Pr2CrSbAs (P63/mmc)

The starting structure is that of Tm2NiAs2 (P63mc), with Tm replaced by Pr, Ni replaced by Cr, and the As on one of its sites replaced by Sb.

VASP relaxed the atoms and the lattice in PBE, with PBE PAW potentials (Cr_pv, As, Sb, Pr_3), a 520 eV cutoff, Gaussian smearing of 0.1 eV and 7×7×2 k-points along the computed cell's own vectors. The spins are collinear and spin–orbit coupling is left out, so no moment has an orbital part. An atom's moment is the part within a sphere round it, so the atoms' moments needn't add up to the cell's. In a test, such moments on V to Ni lay typically 0.2 to 0.4 μB from measured ordered moments. In a test, a search of spin orders like the one below ended with antiparallel spins for three in four known antiferromagnets, and with parallel ones for seven in eight ferromagnets.

Computing times, on virtual CPUs of a shared server
Method | k-points | Work | Runs | Total CPU time
PBE (VASP) | 7×7×2 | 1 cell of 10 atoms, relaxed | 6 | 6.8 h
A total includes any relaxation, mostly from another method's geometry, and further runs for band edges, spin states, other properties or references, whose cells and meshes can differ.

A machine-learned potential finds that the relaxed structure, once disturbed, distorts and gains about 14 meV per atom or more. The 4f electrons of Pr are frozen in the core, as in Pr³⁺, so no computed moment includes theirs. By Hund's rules the free ion has 3.2 μB, from spin and orbit together, and a crystal's field can lower that. The PBE formation energy is against the pure elements, each relaxed by the same method, and has no fitted corrections. In a test on known compounds, such values lay typically 0.05 eV per atom from measured enthalpies, and over 0.18 in one case of ten. It doesn't show whether the crystal is stable against other compounds.

The crystal is hexagonal, P63/mmc (No. 194), with a = 4.482 Å, c = 15.440 Å. These and the sites are of the conventional cell, and the computed one has 10 atoms.

Element | Site | Position | Spin moment in PBE, without the 4f electrons of Pr (μB)
Cr | 2b | 0, 0, 1/4 | 3.68
As | 2d | 2/3, 1/3, 1/4 | −0.04
Sb | 2a | 0, 0, 0 | 0.03
Pr | 4f | 1/3, 2/3, 0.1184 | 0.05

Net spin moment of the 10-atom cell, without the 4f electrons of Pr: PBE gives 8.78 μB
Formation energy: PBE gives −0.767 eV/atom
Volume: PBE gives 26.86 Å³ per atom

In PBE the state given has parallel spins, and no gap or one of under 0.1 eV. Its spins started with sizes of 3 μB on Cr. The crystal was first relaxed from a start with parallel spins, and two other patterns of signs were then tried at that geometry. The first state is the one given. The nearest other had antiparallel spins that cancel, and lay within 1 meV per atom of Cr of it, above or below. So small a difference leaves the true order open. The relaxation kept the symmetry of the atoms and their starting spins. Any distortions of under 0.02 Å were then averaged out. The crystal started in the space group P63mc and ended in P63/mmc.